Crystal record: Cr6Rh5Pt (Immm)

The starting structure is a calculated one from the Alexandria database (agm006071926).

Method
PBEsol: plane-wave DFT (our DFT code), gave the structure
PET-OMat-S: machine-learned potential, relaxed for itself
r2SCAN: meta-GGA DFT (VASP), at the PBEsol geometry

Computing times, on virtual CPUs of a shared AMD EPYC server
Method | k-points | One run
PBEsol (our DFT code) | 10×10×10 | 2.3 min on 4 CPUs
r2SCAN (VASP) | 10×10×10 | not given
v2-sregTM (VASP) | 10×10×10 | not given
PET-OMat-S | n/a | under 1 s on 1 CPU
PBEsol+DMFT (w2dynamics) | 10×10×10 | not given
One run is the wall time to compute the 12-atom cell from scratch, at fixed geometry with those k-points, plus any analysis of its bands, orbitals and charges, which differs between methods. DMFT's k-points and times are for primitive cells, which can have fewer atoms, and one run covers its bands and all the iterations of its loop.

The density of states is a broadened average over interpolated bands, and can be 20% or more from the value at the Fermi level itself. Bulk Cr6Rh5Pt was computed with parallel spins. At its relaxed geometry under PBEsol, one antiparallel start ends within 15 meV per magnetic atom, so the true order is left open.

Properties
Spin moment per atom (μB): r2SCAN gives 1.12
Volume per atom (Å³): PET-OMat-S gives 13.18
Bulk modulus (GPa): PET-OMat-S gives 103
Density of states within 0.4 eV of E_F (states/eV per atom): r2SCAN gives 1.03

Local-orbital LDA in the program SIESTA disagrees on the spin moment per atom, giving 0.00 μB. Dynamical mean-field theory (PBEsol+DMFT in w2dynamics; U = 4.5 eV and J = 0.7 eV on Cr d; U = 4.5 eV and J = 0.67 eV on Rh d) describes the paramagnet at 600 K. Such results depend on U and J. The paramagnet is a Fermi liquid. It has a mass enhancement of 1.8 and unscreened d moments of up to 0.9 μB.

Stability
At 0 K, PET-OMat-S finds no imaginary vibration in a supercell of 24 atoms.

Structure
{"space_group": "Immm (No. 71)", "abc_angstrom": [3.703, 7.327, 11.16], "angles": [90, 90, 90], "sites": [["Cr", "4g", 0, 0.2463, 0], ["Cr", "8l", 0, 0.2519, 0.3315], ["Rh", "2b", 0.5, 0, 0], ["Rh", "4i", 0, 0, 0.167], ["Rh", "4j", 0, 0.5, 0.1676], ["Pt", "2c", 0, 0, 0.5]]}